Relaxed structures: HfZrTiS6

In HfZrTiS6, one S atom in 24 (site 6 of 6) was replaced by Se or Sb. All runs used one cell of 36 atoms, in which the atoms and the lattice relaxed.

Se substituting for S (site 6 of 6) in HfZrTiS6 (P3m1), 1 in 24, relaxed in r2SCAN+D3(BJ):
{"group": "P3m1", "cell": {"a": 7.174, "c": 17.424}, "sites": [["Hf", "1b", "1/3", "2/3", 0.0015], ["Hf", "3d", 0.3334, 0.1667, 0.002], ["S", "1a", 0, 0, 0.5786], ["S", "1a", 0, 0, 0.9186], ["S", "1c", "2/3", "1/3", 0.0857], ["S", "1c", "2/3", "1/3", 0.412], ["S", "1c", "2/3", "1/3", 0.7483], ["S", "3d", 0.1665, 0.3329, 0.4112], ["S", "3d", 0.1667, 0.3335, 0.7483], ["S", "3d", 0.167, 0.334, 0.0853], ["S", "3d", 0.5, 0.0001, 0.5785], ["S", "3d", 0.5002, 0.0005, 0.9184], ["S", "3d", 0.5005, 0.0009, 0.2591], ["Se", "1a", 0, 0, 0.2494], ["Ti", "1b", "1/3", "2/3", 0.3281], ["Ti", "3d", 0.3322, 0.1661, 0.3385], ["Zr", "1b", "1/3", "2/3", 0.6634], ["Zr", "3d", 0.3333, 0.1667, 0.6635]]}

Se substituting for S (site 6 of 6) in HfZrTiS6 (P3m1), 1 in 24, relaxed in rVV10:
{"group": "P3m1", "cell": {"a": 7.252, "c": 17.413}, "sites": [["Hf", "1b", "1/3", "2/3", 0.0013], ["Hf", "3d", 0.3335, 0.1667, 0.0018], ["S", "1a", 0, 0, 0.578], ["S", "1a", 0, 0, 0.9172], ["S", "1c", "2/3", "1/3", 0.0867], ["S", "1c", "2/3", "1/3", 0.4127], ["S", "1c", "2/3", "1/3", 0.7497], ["S", "3d", 0.1661, 0.3323, 0.4122], ["S", "3d", 0.1668, 0.3336, 0.7496], ["S", "3d", 0.167, 0.334, 0.0862], ["S", "3d", 0.5001, 0.0002, 0.5778], ["S", "3d", 0.5002, 0.0005, 0.9169], ["S", "3d", 0.5004, 0.0009, 0.258], ["Se", "1a", 0, 0, 0.2476], ["Ti", "1b", "1/3", "2/3", 0.3237], ["Ti", "3d", 0.3295, 0.1648, 0.3402], ["Zr", "1b", "1/3", "2/3", 0.6637], ["Zr", "3d", 0.3333, 0.1666, 0.6638]]}

Sb substituting for S (site 6 of 6) in HfZrTiS6 (P3m1), 1 in 24, spin-polarized, relaxed in r2SCAN+D3(BJ):
{"group": "P3m1", "cell": {"a": 7.182, "c": 17.485}, "sites": [["Hf", "1b", "1/3", "2/3", 0.0028], ["Hf", "3d", 0.3341, 0.1671, 0.9998], ["S", "1a", 0, 0, 0.5795], ["S", "1a", 0, 0, 0.9173], ["S", "1c", "2/3", "1/3", 0.0836], ["S", "1c", "2/3", "1/3", 0.4166], ["S", "1c", "2/3", "1/3", 0.7484], ["S", "3d", 0.0004, 0.5002, 0.5795], ["S", "3d", 0.0011, 0.5005, 0.2601], ["S", "3d", 0.0024, 0.5012, 0.918], ["S", "3d", 0.1651, 0.3303, 0.4109], ["S", "3d", 0.1652, 0.3305, 0.0843], ["S", "3d", 0.1666, 0.3333, 0.7485], ["Sb", "1a", 0, 0, 0.2363], ["Ti", "1b", "1/3", "2/3", 0.3329], ["Ti", "3d", 0.3455, 0.1727, 0.3413], ["Zr", "1b", "1/3", "2/3", 0.6641], ["Zr", "3d", 0.3332, 0.1666, 0.6638]]}

Sb substituting for S (site 6 of 6) in HfZrTiS6 (P3m1), 1 in 24, spin-polarized, relaxed in rVV10:
{"group": "P3m1", "cell": {"a": 7.257, "c": 17.503}, "sites": [["Hf", "1b", "1/3", "2/3", 0.0027], ["Hf", "3d", 0.3344, 0.1672, 0.9987], ["S", "1a", 0, 0, 0.579], ["S", "1a", 0, 0, 0.9153], ["S", "1c", "2/3", "1/3", 0.0838], ["S", "1c", "2/3", "1/3", 0.4185], ["S", "1c", "2/3", "1/3", 0.7496], ["S", "3d", 0.0005, 0.5002, 0.579], ["S", "3d", 0.0005, 0.5003, 0.2596], ["S", "3d", 0.003, 0.5015, 0.9161], ["S", "3d", 0.1649, 0.3299, 0.0846], ["S", "3d", 0.165, 0.33, 0.4122], ["S", "3d", 0.1666, 0.3332, 0.7496], ["Sb", "1a", 0, 0, 0.2348], ["Ti", "1b", "1/3", "2/3", 0.3308], ["Ti", "3d", 0.3451, 0.1726, 0.3431], ["Zr", "1b", "1/3", "2/3", 0.6645], ["Zr", "3d", 0.3332, 0.1666, 0.6641]]}
